Relaxed structures: B2NP

Hydrostatic pressure was applied to B2NP. The atoms and the lattice relaxed at each pressure.

B2NP (P3m1), unstable to distortion according to a learned potential, relaxed in r2SCAN+D3(BJ) (VASP):
{"group": "P3m1", "cell": {"a": 2.706, "c": 18.948}, "sites": [["B", "1a", 0, 0, 0.0065], ["B", "1a", 0, 0, 0.3208], ["B", "1a", 0, 0, 0.6641], ["B", "1b", "1/3", "2/3", 0.1553], ["B", "1b", "1/3", "2/3", 0.4268], ["B", "1b", "1/3", "2/3", 0.8355], ["N", "1b", "1/3", "2/3", 0.3449], ["N", "1b", "1/3", "2/3", 0.6643], ["N", "1c", "2/3", "1/3", 0.8354], ["P", "1b", "1/3", "2/3", 0.0539], ["P", "1c", "2/3", "1/3", 0.2079], ["P", "1c", "2/3", "1/3", 0.4845]]}

B2NP (P3m1), at 1.5 GPa, relaxed in r2SCAN+D3(BJ) (VASP):
{"group": "P3m1", "cell": {"a": 2.699, "c": 18.465}, "sites": [["B", "1a", 0, 0, 0.0006], ["B", "1a", 0, 0, 0.3218], ["B", "1a", 0, 0, 0.6655], ["B", "1b", "1/3", "2/3", 0.1531], ["B", "1b", "1/3", "2/3", 0.4305], ["B", "1b", "1/3", "2/3", 0.8349], ["N", "1b", "1/3", "2/3", 0.3467], ["N", "1b", "1/3", "2/3", 0.6658], ["N", "1c", "2/3", "1/3", 0.8347], ["P", "1b", "1/3", "2/3", 0.0493], ["P", "1c", "2/3", "1/3", 0.2071], ["P", "1c", "2/3", "1/3", 0.4898]]}

B2NP (P3m1), at 1.5 GPa, relaxed in PBE+D3(BJ) (VASP):
{"group": "P3m1", "cell": {"a": 2.668, "c": 18.578}, "sites": [["B", "1a", 0, 0, 0.3211], ["B", "1a", 0, 0, 0.6623], ["B", "1a", 0, 0, 0.9979], ["B", "1b", "1/3", "2/3", 0.1556], ["B", "1b", "1/3", "2/3", 0.4299], ["B", "1b", "1/3", "2/3", 0.8327], ["N", "1b", "1/3", "2/3", 0.3478], ["N", "1b", "1/3", "2/3", 0.6623], ["N", "1c", "2/3", "1/3", 0.8323], ["P", "1b", "1/3", "2/3", 0.053], ["P", "1c", "2/3", "1/3", 0.2137], ["P", "1c", "2/3", "1/3", 0.4913]]}

B2NP (P3m1), at 3 GPa, relaxed in r2SCAN+D3(BJ) (VASP):
{"group": "P3m1", "cell": {"a": 2.694, "c": 18.195}, "sites": [["B", "1a", 0, 0, 0.322], ["B", "1a", 0, 0, 0.6672], ["B", "1a", 0, 0, 0.9972], ["B", "1b", "1/3", "2/3", 0.1518], ["B", "1b", "1/3", "2/3", 0.4323], ["B", "1b", "1/3", "2/3", 0.8344], ["N", "1b", "1/3", "2/3", 0.3475], ["N", "1b", "1/3", "2/3", 0.6676], ["N", "1c", "2/3", "1/3", 0.8342], ["P", "1b", "1/3", "2/3", 0.0467], ["P", "1c", "2/3", "1/3", 0.2066], ["P", "1c", "2/3", "1/3", 0.4925]]}

B2NP (P3m1), at 3 GPa, relaxed in PBE+D3(BJ) (VASP):
{"group": "P3m1", "cell": {"a": 2.66, "c": 18.291}, "sites": [["B", "1a", 0, 0, 0.3217], ["B", "1a", 0, 0, 0.6639], ["B", "1a", 0, 0, 0.9939], ["B", "1b", "1/3", "2/3", 0.1542], ["B", "1b", "1/3", "2/3", 0.4322], ["B", "1b", "1/3", "2/3", 0.8315], ["N", "1b", "1/3", "2/3", 0.349], ["N", "1b", "1/3", "2/3", 0.6641], ["N", "1c", "2/3", "1/3", 0.831], ["P", "1b", "1/3", "2/3", 0.0502], ["P", "1c", "2/3", "1/3", 0.2135], ["P", "1c", "2/3", "1/3", 0.4947]]}

B2NP (P3m1), at 6 GPa, relaxed in r2SCAN+D3(BJ) (VASP):
{"group": "P3m1", "cell": {"a": 2.683, "c": 17.748}, "sites": [["B", "1a", 0, 0, 0.3225], ["B", "1a", 0, 0, 0.669], ["B", "1a", 0, 0, 0.9919], ["B", "1b", "1/3", "2/3", 0.1499], ["B", "1b", "1/3", "2/3", 0.4355], ["B", "1b", "1/3", "2/3", 0.8334], ["N", "1b", "1/3", "2/3", 0.3489], ["N", "1b", "1/3", "2/3", 0.6696], ["N", "1c", "2/3", "1/3", 0.8333], ["P", "1b", "1/3", "2/3", 0.0427], ["P", "1c", "2/3", "1/3", 0.2061], ["P", "1c", "2/3", "1/3", 0.4971]]}

B2NP (P3m1), at 6 GPa, relaxed in PBE+D3(BJ) (VASP):
{"group": "P3m1", "cell": {"a": 2.647, "c": 17.868}, "sites": [["B", "1a", 0, 0, 0.3225], ["B", "1a", 0, 0, 0.6658], ["B", "1a", 0, 0, 0.9883], ["B", "1b", "1/3", "2/3", 0.1523], ["B", "1b", "1/3", "2/3", 0.4356], ["B", "1b", "1/3", "2/3", 0.8301], ["N", "1b", "1/3", "2/3", 0.3507], ["N", "1b", "1/3", "2/3", 0.6661], ["N", "1c", "2/3", "1/3", 0.8295], ["P", "1b", "1/3", "2/3", 0.0464], ["P", "1c", "2/3", "1/3", 0.2133], ["P", "1c", "2/3", "1/3", 0.4995]]}
